Relaxed structures: LuH2

In LuH2, a fraction x of the Lu atoms was replaced by Ti. Every composition used one cell of 12 atoms with 4 of these sites, and the atoms and the lattice relaxed.

Lu3TiH8 (Pm-3m), relaxed in PBE (GPAW):
{"group": "Pm-3m", "cell": {"a": 4.868}, "sites": [["H", "8g", 0.2341, 0.2341, 0.2341], ["Lu", "3c", 0, 0.5, 0.5], ["Ti", "1a", 0, 0, 0]]}

LuTiH4 (P4/mmm), relaxed in PBEsol (VASP):
{"group": "P4/mmm", "cell": {"a": 3.274, "c": 4.74}, "sites": [["H", "4i", 0, 0.5, 0.2183], ["Lu", "1d", 0.5, 0.5, 0.5], ["Ti", "1a", 0, 0, 0]]}

LuTiH4 (P4/mmm), relaxed in PBE (GPAW):
{"group": "P4/mmm", "cell": {"a": 3.319, "c": 4.77}, "sites": [["H", "4i", 0, 0.5, 0.2196], ["Lu", "1d", 0.5, 0.5, 0.5], ["Ti", "1a", 0, 0, 0]]}

LuTi3H8 (Pm-3m), relaxed in PBE (GPAW):
{"group": "Pm-3m", "cell": {"a": 4.571}, "sites": [["H", "8g", 0.2349, 0.2349, 0.2349], ["Lu", "1b", 0.5, 0.5, 0.5], ["Ti", "3d", 0, 0, 0.5]]}
